Relaxed structures: GeWO5

In GeWO5, every Ge atom was replaced by Si, Sn or Pb. Each began in the structure of GeWO5, and the atoms and the lattice relaxed within its symmetry.

SiWO5 (Amm2), unstable to distortion according to a learned potential, relaxed in PBEsol:
{"group": "Amm2", "cell": {"a": 3.643, "b": 3.658, "c": 11.977}, "sites": [["O", "2a", 0, 0, 0.32], ["O", "2a", 0, 0, 0.6904], ["O", "2a", 0, 0, 0.9959], ["O", "2b", 0.5, 0, 0.1486], ["O", "2b", 0.5, 0, 0.8478], ["Si", "2a", 0, 0, 0.8512], ["W", "2a", 0, 0, 0.1462]]}

PbWO5 (Amm2), held on the lattice of GeWO5, relaxed in PBEsol:
{"group": "Amm2", "cell": {"a": 3.694, "b": 3.73, "c": 12.58}, "sites": [["O", "2a", 0, 0, 0.0202], ["O", "2a", 0, 0, 0.3099], ["O", "2a", 0, 0, 0.6681], ["O", "2b", 0.5, 0, 0.1583], ["O", "2b", 0.5, 0, 0.816], ["Pb", "2a", 0, 0, 0.8678], ["W", "2a", 0, 0, 0.1598]]}
